Relaxed structures: Ni2W2Si3Ge

Shear strain was applied to Ni2W2Si3Ge between [100] and [001]. The strain is the decrease of the right angle between them, in hundredths of a radian. Only the atoms relaxed in the strained cells.

Ni2W2Si3Ge (P4mm), unstable to distortion according to a learned potential, relaxed in GAM (VASP):
{"group": "P4mm", "cell": {"a": 2.955, "c": 11.492}, "sites": [["Ge", "1b", 0.5, 0.5, 0.1454], ["Ni", "1a", 0, 0, 0.2733], ["Ni", "1a", 0, 0, 0.4914], ["Si", "1b", 0.5, 0.5, 0.3815], ["Si", "1b", 0.5, 0.5, 0.6054], ["Si", "1b", 0.5, 0.5, 0.8677], ["W", "1a", 0, 0, 0.737], ["W", "1a", 0, 0, 0.9982]]}

Ni2W2Si3Ge (P4mm), unstable to distortion according to a learned potential, relaxed in HSE06 (our DFT code):
{"group": "P4mm", "cell": {"a": 3.025, "c": 11.316}, "sites": [["Ge", "1b", 0.5, 0.5, 0.14], ["Ni", "1a", 0, 0, 0.2749], ["Ni", "1a", 0, 0, 0.4884], ["Si", "1b", 0.5, 0.5, 0.3792], ["Si", "1b", 0.5, 0.5, 0.61], ["Si", "1b", 0.5, 0.5, 0.8703], ["W", "1a", 0, 0, 0.0011], ["W", "1a", 0, 0, 0.7361]]}

Ni2W2Si3Ge (P4mm), +1.5% shear strain between [100] and [001], relaxed in r2SCAN (our DFT code):
{"group": "Pm", "cell": {"a": 3.041, "b": 3.041, "c": 11.206, "beta": 90.86}, "sites": [["Ge", "1b", 0.4899, 0.5, 0.8596], ["Ni", "1a", 0.0007, 0, 0.5113], ["Ni", "1a", 0.0056, 0, 0.7266], ["Si", "1b", 0.498, 0.5, 0.1304], ["Si", "1b", 0.5039, 0.5, 0.6203], ["Si", "1b", 0.507, 0.5, 0.3897], ["W", "1a", 0.0028, 0, 0.2625], ["W", "1a", 0.9923, 0, 0.9995]]}

Ni2W2Si3Ge (P4mm), +1.5% shear strain between [100] and [001], relaxed in PBEsol (VASP):
{"group": "Pm", "cell": {"a": 3.036, "b": 3.036, "c": 11.212, "beta": 90.86}, "sites": [["Ge", "1b", 0.4901, 0.5, 0.8597], ["Ni", "1a", 0.0014, 0, 0.5111], ["Ni", "1a", 0.0039, 0, 0.7274], ["Si", "1b", 0.4983, 0.5, 0.1299], ["Si", "1b", 0.5033, 0.5, 0.6205], ["Si", "1b", 0.5073, 0.5, 0.3899], ["W", "1a", 0.0031, 0, 0.2621], ["W", "1a", 0.9927, 0, 0.9994]]}

Ni2W2Si3Ge (P4mm), +1.5% shear strain between [100] and [001], relaxed in GAM (VASP):
{"group": "Pm", "cell": {"a": 2.955, "b": 2.955, "c": 11.493, "beta": 90.86}, "sites": [["Ge", "1b", 0.4958, 0.5, 0.8546], ["Ni", "1a", 0.0027, 0, 0.5086], ["Ni", "1a", 0.9992, 0, 0.7267], ["Si", "1b", 0.4992, 0.5, 0.1323], ["Si", "1b", 0.5012, 0.5, 0.6184], ["Si", "1b", 0.504, 0.5, 0.3946], ["W", "1a", 0.0014, 0, 0.263], ["W", "1a", 0.9965, 0, 0.0019]]}

Ni2W2Si3Ge (P4mm), +1.5% shear strain between [100] and [001], relaxed in HSE06 (our DFT code):
{"group": "Pm", "cell": {"a": 3.033, "b": 3.033, "c": 11.267, "beta": 90.86}, "sites": [["Ge", "1b", 0.4898, 0.5, 0.8604], ["Ni", "1a", 0.0012, 0, 0.5118], ["Ni", "1a", 0.0043, 0, 0.7256], ["Si", "1b", 0.4983, 0.5, 0.1297], ["Si", "1b", 0.504, 0.5, 0.6207], ["Si", "1b", 0.507, 0.5, 0.3893], ["W", "1a", 0.0018, 0, 0.2635], ["W", "1a", 0.9936, 0, 0.999]]}

Ni2W2Si3Ge (P4mm), +3% shear strain between [100] and [001], relaxed in r2SCAN (our DFT code):
{"group": "Pm", "cell": {"a": 3.042, "b": 3.041, "c": 11.207, "beta": 91.72}, "sites": [["Ge", "1b", 0.4792, 0.5, 0.86], ["Ni", "1a", 0.0017, 0, 0.5112], ["Ni", "1a", 0.0113, 0, 0.7264], ["Si", "1b", 0.4958, 0.5, 0.1305], ["Si", "1b", 0.5079, 0.5, 0.6202], ["Si", "1b", 0.5141, 0.5, 0.3895], ["W", "1a", 0.0057, 0, 0.2624], ["W", "1a", 0.9843, 0, 0.9998]]}

Ni2W2Si3Ge (P4mm), +3% shear strain between [100] and [001], relaxed in PBEsol (VASP):
{"group": "Pm", "cell": {"a": 3.037, "b": 3.036, "c": 11.213, "beta": 91.72}, "sites": [["Ge", "1b", 0.4802, 0.5, 0.86], ["Ni", "1a", 0.0034, 0, 0.511], ["Ni", "1a", 0.0066, 0, 0.7273], ["Si", "1b", 0.4968, 0.5, 0.13], ["Si", "1b", 0.5062, 0.5, 0.6204], ["Si", "1b", 0.5147, 0.5, 0.3897], ["W", "1a", 0.0064, 0, 0.262], ["W", "1a", 0.9856, 0, 0.9996]]}

Ni2W2Si3Ge (P4mm), +3% shear strain between [100] and [001], relaxed in GAM (VASP):
{"group": "Pm", "cell": {"a": 2.956, "b": 2.955, "c": 11.493, "beta": 91.72}, "sites": [["Ge", "1b", 0.4922, 0.5, 0.8547], ["Ni", "1a", 0.0051, 0, 0.5086], ["Ni", "1a", 0.9988, 0, 0.7267], ["Si", "1b", 0.4986, 0.5, 0.1323], ["Si", "1b", 0.5012, 0.5, 0.6185], ["Si", "1b", 0.5077, 0.5, 0.3945], ["W", "1a", 0.0029, 0, 0.263], ["W", "1a", 0.9935, 0, 0.0018]]}

Ni2W2Si3Ge (P4mm), +3% shear strain between [100] and [001], relaxed in HSE06 (our DFT code):
{"group": "Pm", "cell": {"a": 3.034, "b": 3.033, "c": 11.268, "beta": 91.72}, "sites": [["Ge", "1b", 0.4798, 0.5, 0.8607], ["Ni", "1a", 0.0003, 0, 0.5117], ["Ni", "1a", 0.0084, 0, 0.7256], ["Si", "1b", 0.4973, 0.5, 0.1298], ["Si", "1b", 0.5069, 0.5, 0.6206], ["Si", "1b", 0.5149, 0.5, 0.3889], ["W", "1a", 0.0047, 0, 0.2632], ["W", "1a", 0.9877, 0, 0.9995]]}

Ni2W2Si3Ge (P4mm), +4.5% shear strain between [100] and [001], relaxed in r2SCAN (our DFT code):
{"group": "Pm", "cell": {"a": 3.042, "b": 3.041, "c": 11.209, "beta": 92.58}, "sites": [["Ge", "1b", 0.4676, 0.5, 0.8608], ["Ni", "1a", 0.0007, 0, 0.5109], ["Ni", "1a", 0.0198, 0, 0.7261], ["Si", "1b", 0.4935, 0.5, 0.1306], ["Si", "1b", 0.5124, 0.5, 0.6201], ["Si", "1b", 0.5214, 0.5, 0.3891], ["W", "1a", 0.0088, 0, 0.2622], ["W", "1a", 0.9758, 0, 0.0003]]}

Ni2W2Si3Ge (P4mm), +4.5% shear strain between [100] and [001], relaxed in PBEsol (VASP):
{"group": "Pm", "cell": {"a": 3.037, "b": 3.036, "c": 11.214, "beta": 92.58}, "sites": [["Ge", "1b", 0.4697, 0.5, 0.8605], ["Ni", "1a", 0.003, 0, 0.5109], ["Ni", "1a", 0.0121, 0, 0.7271], ["Si", "1b", 0.4951, 0.5, 0.1301], ["Si", "1b", 0.5095, 0.5, 0.6203], ["Si", "1b", 0.5224, 0.5, 0.3894], ["W", "1a", 0.0098, 0, 0.2618], ["W", "1a", 0.9783, 0, 0.9999]]}

Ni2W2Si3Ge (P4mm), +4.5% shear strain between [100] and [001], relaxed in GAM (VASP):
{"group": "Pm", "cell": {"a": 2.956, "b": 2.955, "c": 11.495, "beta": 92.58}, "sites": [["Ge", "1b", 0.4876, 0.5, 0.8546], ["Ni", "1a", 0.0075, 0, 0.5086], ["Ni", "1a", 0.9982, 0, 0.7267], ["Si", "1b", 0.4977, 0.5, 0.1323], ["Si", "1b", 0.5027, 0.5, 0.6184], ["Si", "1b", 0.5121, 0.5, 0.3945], ["W", "1a", 0.0045, 0, 0.263], ["W", "1a", 0.9897, 0, 0.0018]]}

Ni2W2Si3Ge (P4mm), +4.5% shear strain between [100] and [001], relaxed in HSE06 (our DFT code):
{"group": "Pm", "cell": {"a": 3.034, "b": 3.033, "c": 11.269, "beta": 92.58}, "sites": [["Ge", "1b", 0.4699, 0.5, 0.8613], ["Ni", "1a", 0.0118, 0, 0.7256], ["Ni", "1a", 0.9958, 0, 0.5115], ["Si", "1b", 0.4974, 0.5, 0.1299], ["Si", "1b", 0.5079, 0.5, 0.6205], ["Si", "1b", 0.5248, 0.5, 0.3881], ["W", "1a", 0.01, 0, 0.2628], ["W", "1a", 0.9824, 0, 0.0003]]}
